Relaxed structures: Tl2HfBr6

In Tl2HfBr6, every Tl atom was replaced by Na, K, In or Cs. Each began in the structure of Tl2HfBr6, and the atoms and the lattice relaxed within its symmetry.

Tl2HfBr6 (C2/m), relaxed in r2SCAN (our DFT code):
{"group": "C2/m", "cell": {"a": 12.884, "b": 7.466, "c": 7.674, "beta": 126.02}, "sites": [["Br", "4i", 0.2445, 0, 0.3131], ["Br", "8j", 0.0377, 0.2462, 0.8002], ["Hf", "2a", 0, 0, 0], ["Tl", "4i", 0.2461, 0, 0.7548]]}

Tl2HfBr6 (C2/m), relaxed in GAM (VASP):
{"group": "C2/m", "cell": {"a": 13.389, "b": 7.663, "c": 7.883, "beta": 126.0}, "sites": [["Br", "4i", 0.2377, 0, 0.3082], ["Br", "8j", 0.0369, 0.2425, 0.8043], ["Hf", "2a", 0, 0, 0], ["Tl", "4i", 0.2439, 0, 0.7543]]}

Na2HfBr6 (C2/m), relaxed in PBEsol (our DFT code) (doubtful: two programs disagree under PBEsol):
{"group": "C2/m", "cell": {"a": 12.517, "b": 7.427, "c": 6.985, "beta": 122.99}, "sites": [["Br", "4i", 0.231, 0, 0.0921], ["Br", "8j", 0.0643, 0.2474, 0.3089], ["Hf", "2a", 0, 0, 0], ["Na", "4i", 0.2463, 0, 0.6901]]}

Na2HfBr6 (C2/m), relaxed in GAM (VASP):
{"group": "C2/m", "cell": {"a": 12.759, "b": 7.669, "c": 7.169, "beta": 121.76}, "sites": [["Br", "4i", 0.2255, 0, 0.0766], ["Br", "8j", 0.0648, 0.2429, 0.3035], ["Hf", "2a", 0, 0, 0], ["Na", "4i", 0.2455, 0, 0.6832]]}

K2HfBr6 (C2/m), relaxed in PBEsol (our DFT code):
{"group": "C2/m", "cell": {"a": 12.791, "b": 7.408, "c": 7.551, "beta": 125.6}, "sites": [["Br", "4i", 0.2439, 0, 0.3156], ["Br", "8j", 0.0387, 0.2471, 0.7993], ["Hf", "2a", 0, 0, 0], ["K", "4i", 0.2477, 0, 0.7554]]}

K2HfBr6 (C2/m), relaxed in GAM (VASP):
{"group": "C2/m", "cell": {"a": 13.283, "b": 7.642, "c": 7.726, "beta": 125.5}, "sites": [["Br", "4i", 0.2372, 0, 0.3164], ["Br", "8j", 0.0406, 0.2431, 0.8047], ["Hf", "2a", 0, 0, 0], ["K", "4i", 0.2468, 0, 0.7605]]}

In2HfBr6 (C2/m), unstable to distortion according to a learned potential, relaxed in PBEsol (our DFT code):
{"group": "C2/m", "cell": {"a": 12.602, "b": 7.283, "c": 7.598, "beta": 126.33}, "sites": [["Br", "4i", 0.2468, 0, 0.3268], ["Br", "8j", 0.0455, 0.2498, 0.8076], ["Hf", "2a", 0, 0, 0], ["In", "4i", 0.2425, 0, 0.7579]]}

In2HfBr6 (C2/m), unstable to distortion according to a learned potential, relaxed in GAM (VASP):
{"group": "C2/m", "cell": {"a": 13.406, "b": 7.678, "c": 7.921, "beta": 126.02}, "sites": [["Br", "4i", 0.2357, 0, 0.3137], ["Br", "8j", 0.0415, 0.2421, 0.8108], ["Hf", "2a", 0, 0, 0], ["In", "4i", 0.2429, 0, 0.7585]]}

Cs2HfBr6 (R-3m), relaxed in r2SCAN (our DFT code):
{"group": "R-3m", "cell": {"a": 7.758, "c": 19.007}, "sites": [["Br", "18h", 0.0151, 0.5076, 0.7462], ["Cs", "6c", 0, 0, 0.25], ["Hf", "3a", 0, 0, 0]]}

Cs2HfBr6 (started in R-3m), relaxed in PBEsol (our DFT code):
{"group": "Fm-3m", "cell": {"a": 10.785}, "sites": [["Br", "24e", 0, 0, 0.2413], ["Cs", "8c", 0.25, 0.25, 0.25], ["Hf", "4a", 0, 0, 0]]}

Cs2HfBr6 (started in R-3m), relaxed in GAM (VASP):
{"group": "C2/m", "cell": {"a": 13.714, "b": 7.918, "c": 7.917, "beta": 125.26}, "sites": [["Br", "4i", 0.2359, 0, 0.2359], ["Br", "8j", 0, 0.2358, 0.7642], ["Cs", "4i", 0.25, 0.5, 0.2499], ["Hf", "2a", 0, 0, 0]]}

K2HfBr6 (C2/m), held on the lattice of Tl2HfBr6, relaxed in r2SCAN (our DFT code):
{"group": "C2/m", "cell": {"a": 12.889, "b": 7.468, "c": 7.672, "beta": 126.04}, "sites": [["Br", "4i", 0.2443, 0, 0.3169], ["Br", "8j", 0.0394, 0.246, 0.8024], ["Hf", "2a", 0, 0, 0], ["K", "4i", 0.2467, 0, 0.7517]]}

K2HfBr6 (C2/m), held on the lattice of Tl2HfBr6, relaxed in PBEsol (our DFT code):
{"group": "C2/m", "cell": {"a": 12.668, "b": 7.32, "c": 7.568, "beta": 126.08}, "sites": [["Br", "4i", 0.2476, 0, 0.3176], ["Br", "8j", 0.0384, 0.2492, 0.799], ["Hf", "2a", 0, 0, 0], ["K", "4i", 0.2462, 0, 0.7493]]}

K2HfBr6 (C2/m), held on the lattice of Tl2HfBr6, relaxed in GAM (VASP):
{"group": "C2/m", "cell": {"a": 13.396, "b": 7.665, "c": 7.882, "beta": 126.01}, "sites": [["Br", "4i", 0.2361, 0, 0.3187], ["Br", "8j", 0.0428, 0.2423, 0.8117], ["Hf", "2a", 0, 0, 0], ["K", "4i", 0.2447, 0, 0.7566]]}
